Relaxed structures: Cu2HgSiSe4

In Cu2HgSiSe4, every Cu atom was replaced by Li, Ag or Tl. Each began in the structure of Cu2HgSiSe4, and the atoms and the lattice relaxed within its symmetry.

Cu2HgSiSe4 (I-42m), relaxed in PBEsol+U (VASP):
{"group": "I-42m", "cell": {"a": 5.702, "c": 10.886}, "sites": [["Cu", "4d", 0, 0.5, 0.25], ["Hg", "2a", 0, 0, 0], ["Se", "8i", 0.2221, 0.2221, 0.6332], ["Si", "2b", 0, 0, 0.5]]}

Cu2HgSiSe4 (I-42m), relaxed in rev-vdW-DF2 (CP2K):
{"group": "I-42m", "cell": {"a": 5.837, "c": 10.93}, "sites": [["Cu", "4d", 0, 0.5, 0.25], ["Hg", "2a", 0, 0, 0], ["Se", "8i", 0.2214, 0.2214, 0.6341], ["Si", "2b", 0, 0, 0.5]]}

Li2HgSiSe4 (I-42m), relaxed in PBEsol+U (VASP):
{"group": "I-42m", "cell": {"a": 5.73, "c": 11.517}, "sites": [["Hg", "2a", 0, 0, 0], ["Li", "4d", 0, 0.5, 0.25], ["Se", "8i", 0.22, 0.22, 0.6241], ["Si", "2b", 0, 0, 0.5]]}

Li2HgSiSe4 (I-42m), relaxed in rev-vdW-DF2 (CP2K):
{"group": "I-42m", "cell": {"a": 5.848, "c": 11.383}, "sites": [["Hg", "2a", 0, 0, 0], ["Li", "4d", 0, 0.5, 0.25], ["Se", "8i", 0.2183, 0.2183, 0.6268], ["Si", "2b", 0, 0, 0.5]]}

Ag2HgSiSe4 (I-42m), relaxed in PBEsol+U (VASP):
{"group": "I-42m", "cell": {"a": 5.844, "c": 11.79}, "sites": [["Ag", "4d", 0, 0.5, 0.25], ["Hg", "2a", 0, 0, 0], ["Se", "8i", 0.2213, 0.2213, 0.619], ["Si", "2b", 0, 0, 0.5]]}

Ag2HgSiSe4 (I-42m), relaxed in rev-vdW-DF2 (CP2K):
{"group": "I-42m", "cell": {"a": 5.954, "c": 11.983}, "sites": [["Ag", "4d", 0, 0.5, 0.25], ["Hg", "2a", 0, 0, 0], ["Se", "8i", 0.2193, 0.2193, 0.6182], ["Si", "2b", 0, 0, 0.5]]}

Tl2HgSiSe4 (I-42m), unstable to distortion according to a learned potential, relaxed in r2SCAN (our DFT code):
{"group": "I-42m", "cell": {"a": 5.786, "c": 15.338}, "sites": [["Hg", "2a", 0, 0, 0], ["Se", "8i", 0.2179, 0.2179, 0.5927], ["Si", "2b", 0, 0, 0.5], ["Tl", "4d", 0, 0.5, 0.25]]}

Tl2HgSiSe4 (I-42m), unstable to distortion according to a learned potential, relaxed in PBEsol (our DFT code):
{"group": "I-42m", "cell": {"a": 5.728, "c": 15.158}, "sites": [["Hg", "2a", 0, 0, 0], ["Se", "8i", 0.2197, 0.2197, 0.5943], ["Si", "2b", 0, 0, 0.5], ["Tl", "4d", 0, 0.5, 0.25]]}

Tl2HgSiSe4 (I-42m), unstable to distortion according to a learned potential, relaxed in PBEsol+U (VASP):
{"group": "I-42m", "cell": {"a": 5.735, "c": 15.156}, "sites": [["Hg", "2a", 0, 0, 0], ["Se", "8i", 0.2195, 0.2195, 0.5945], ["Si", "2b", 0, 0, 0.5], ["Tl", "4d", 0, 0.5, 0.25]]}

Tl2HgSiSe4 (I-42m), unstable to distortion according to a learned potential, relaxed in rev-vdW-DF2 (CP2K):
{"group": "I-42m", "cell": {"a": 5.832, "c": 15.375}, "sites": [["Hg", "2a", 0, 0, 0], ["Se", "8i", 0.2175, 0.2175, 0.5944], ["Si", "2b", 0, 0, 0.5], ["Tl", "4d", 0, 0.5, 0.25]]}
